Relaxed structures: AgCuCdSiS4

In AgCuCdSiS4, one S atom in 16 was replaced by Cl, Br or Sb. All runs used one cell of 32 atoms, in which the atoms and the lattice relaxed.

Cl substituting for S in AgCuCdSiS4 (I-4), 1 in 16, relaxed in r2SCAN:
32
Lattice="5.6751 5.6683 0.0233 -5.69 5.6833 -0.0357 0.0676 -5.6884 10.4582" pbc="T T T"
Cu -2.836 2.863 -0.01
Cu 2.873 2.854 0.043
Ag -5.637 5.713 -0.003
Ag 0.008 5.666 0.015
S -1.313 1.75 1.309
S -4.353 3.975 1.324
S 1.361 3.992 1.339
S -1.318 7.394 1.31
Si 0.019 2.87 2.569
Cd -2.822 5.684 2.561
Cd 2.851 5.709 2.634
Si -0.015 8.518 2.589
S 1.117 1.513 3.83
S -1.105 4.191 3.848
S 4.472 4.08 3.898
S 1.077 7.188 3.878
Cu -0.447 0.253 4.832
Ag -2.609 2.511 4.921
Cu 0.039 5.633 5.222
Ag 2.78 2.759 5.291
S 4.18 1.06 6.546
S -1.39 1.158 6.633
S 1.583 4.593 6.565
Cl 1.665 -1.144 6.729
Si -2.774 0.02 7.838
Si 2.989 0.011 7.946
Cd 0.142 2.876 7.873
Cd -0.164 -3.096 8.149
S -1.67 -1.285 9.126
S 1.802 1.304 9.142
S -3.858 1.354 9.109
S -1.611 4.351 9.133

Cl substituting for S in AgCuCdSiS4 (I-4), 1 in 16, relaxed in PBEsol:
32
Lattice="5.6126 5.6063 0.0205 -5.6314 5.6252 -0.0338 0.0648 -5.6291 10.3936" pbc="T T T"
Cu -2.807 2.834 -0.012
Cu 2.837 2.831 0.047
Ag 0.01 5.604 0.022
Ag -5.584 5.655 -0.012
S -1.297 1.721 1.273
S -4.305 3.952 1.292
S 1.365 3.986 1.324
S -1.318 7.295 1.277
Si 0.023 2.849 2.55
Cd -2.801 5.624 2.545
Cd 2.845 5.668 2.64
Si -0.02 8.423 2.567
S 1.121 1.491 3.821
S -1.119 4.154 3.84
S 4.401 4.021 3.896
S 1.067 7.096 3.873
Cu -0.465 0.264 4.779
Ag -2.555 2.442 4.853
Cu 0.017 5.573 5.198
Ag 2.738 2.724 5.263
S 4.135 1.072 6.491
S 1.55 4.525 6.502
S -1.367 1.163 6.581
Cl 1.64 -1.157 6.679
Si -2.75 0.019 7.79
Cd 0.14 2.847 7.834
Si 2.949 0.008 7.903
Cd -0.159 -3.058 8.08
S -1.633 -1.278 9.092
S 1.755 1.296 9.111
S -3.838 1.351 9.077
S -1.579 4.294 9.102

Br substituting for S in AgCuCdSiS4 (I-4), 1 in 16, relaxed in r2SCAN:
32
Lattice="5.6903 5.6747 0.0259 -5.6948 5.6794 -0.035 0.0634 -5.686 10.4735" pbc="T T T"
Cu -2.845 2.87 0.013
Cu 2.877 2.853 0.047
Ag -5.641 5.702 0.015
Ag 0.006 5.667 0.012
S -1.307 1.756 1.314
S -4.358 3.974 1.346
S 1.362 3.993 1.337
S -1.315 7.395 1.314
Si 0.025 2.876 2.576
Cd -2.82 5.689 2.579
Cd 2.861 5.714 2.621
Si -0.013 8.516 2.598
S 1.117 1.518 3.842
S 4.475 4.089 3.896
S -1.102 4.188 3.859
S 1.077 7.173 3.874
Cu -0.434 0.241 4.857
Ag -2.607 2.481 4.901
Cu 0.035 5.635 5.238
Ag 2.793 2.758 5.295
Br 1.602 -1.181 6.612
S 4.22 1.096 6.587
S -1.402 1.157 6.649
S 1.591 4.594 6.579
Si -2.783 0.015 7.849
Cd 0.141 2.876 7.882
Si 3.034 0.057 8.001
Cd -0.12 -3.044 8.142
S -1.681 -1.29 9.148
S -3.867 1.345 9.136
S 1.809 1.323 9.177
S -1.603 4.351 9.164

Br substituting for S in AgCuCdSiS4 (I-4), 1 in 16, relaxed in PBEsol:
32
Lattice="5.6286 5.6151 0.0247 -5.6179 5.6046 -0.0288 0.0486 -5.614 10.4223" pbc="T T T"
Cu -2.806 2.831 0.013
Cu 2.838 2.825 0.046
Ag -5.576 5.629 0
Ag 0.013 5.598 0.013
S -1.295 1.712 1.293
S -4.294 3.945 1.321
S 1.36 3.971 1.323
S -1.299 7.286 1.293
Si 0.027 2.84 2.569
Cd -2.781 5.618 2.568
Cd 2.846 5.657 2.614
Si 0.001 8.415 2.586
S 1.127 1.49 3.85
S 4.404 4.047 3.901
S -1.108 4.145 3.867
S 1.09 7.074 3.88
Cu -0.417 0.231 4.847
Ag -2.571 2.448 4.886
Cu 0.028 5.572 5.22
Ag 2.755 2.735 5.271
S 4.167 1.115 6.535
S 1.562 4.525 6.531
Br 1.564 -1.169 6.551
S -1.38 1.163 6.611
Si -2.757 0.012 7.816
Cd 0.142 2.847 7.851
Cd -0.109 -2.984 8.045
Si 2.989 0.068 7.966
S -1.643 -1.287 9.127
S -3.847 1.337 9.118
S -1.567 4.285 9.147
S 1.757 1.323 9.164

Sb substituting for S in AgCuCdSiS4 (I-4), 1 in 16, spin-polarized, relaxed in r2SCAN:
32
Lattice="5.6392 5.6307 0.0198 -5.5467 5.5381 -0.0335 0.0051 -5.5977 10.7772" pbc="T T T"
Ag 0.017 0.011 0.028
Cu -2.807 2.789 0.052
S 1.334 3.93 1.315
S -1.284 1.709 1.395
S -4.266 3.886 1.441
S -1.255 7.241 1.405
Si 0.05 2.847 2.639
Cd 2.799 5.629 2.57
Cd -2.749 5.561 2.713
Si 0.039 8.376 2.686
S 1.118 1.54 3.966
S -1.039 4.122 3.98
S 4.372 4.122 3.953
S 1.147 7.037 3.961
Cu -0.259 0.143 5.174
Ag -2.539 2.47 5.21
Cu 0.074 5.581 5.404
Ag 2.856 2.697 5.461
Sb 1.455 -1.214 6.489
S 1.605 4.506 6.793
S -1.359 1.091 6.898
S 4.224 1.153 6.89
Cd 0.035 -2.817 8.145
Si -2.755 -0.058 8.137
Si 2.885 0.034 8.14
Cd 0.156 2.852 8.146
S -1.683 -1.361 9.443
S -3.822 1.254 9.437
S -1.55 4.26 9.432
S 1.772 1.351 9.456
Ag 0.02 0.017 10.689
Cu -2.668 2.75 10.749

Sb substituting for S in AgCuCdSiS4 (I-4), 1 in 16, spin-polarized, relaxed in PBEsol:
32
Lattice="5.5859 5.5771 0.0163 -5.4892 5.4803 -0.0304 -0.0034 -5.5421 10.6814" pbc="T T T"
Ag 0.021 0.008 0.024
Cu -2.775 2.759 0.054
S 1.336 3.913 1.283
S -1.268 1.675 1.359
S -4.213 3.862 1.414
S -1.247 7.148 1.374
Si 0.057 2.824 2.616
Cd 2.786 5.584 2.551
Cd -2.72 5.506 2.7
Si 0.043 8.29 2.663
S 4.303 4.075 3.94
S 1.121 1.519 3.961
S -1.046 4.08 3.974
S 1.152 6.953 3.952
Cu -0.29 0.158 5.098
Ag -2.493 2.414 5.149
Ag 2.817 2.673 5.417
Cu 0.066 5.522 5.359
Sb 1.431 -1.212 6.383
S 1.579 4.448 6.708
S -1.332 1.093 6.834
S 4.179 1.159 6.806
Cd 0.028 -2.778 8.064
Si -2.735 -0.057 8.066
Si 2.839 0.029 8.057
Cd 0.157 2.831 8.08
S -1.654 -1.353 9.382
S -3.811 1.253 9.373
S 1.731 1.341 9.393
S -1.525 4.213 9.37
Ag 0.017 0.015 10.601
Cu -2.648 2.721 10.655
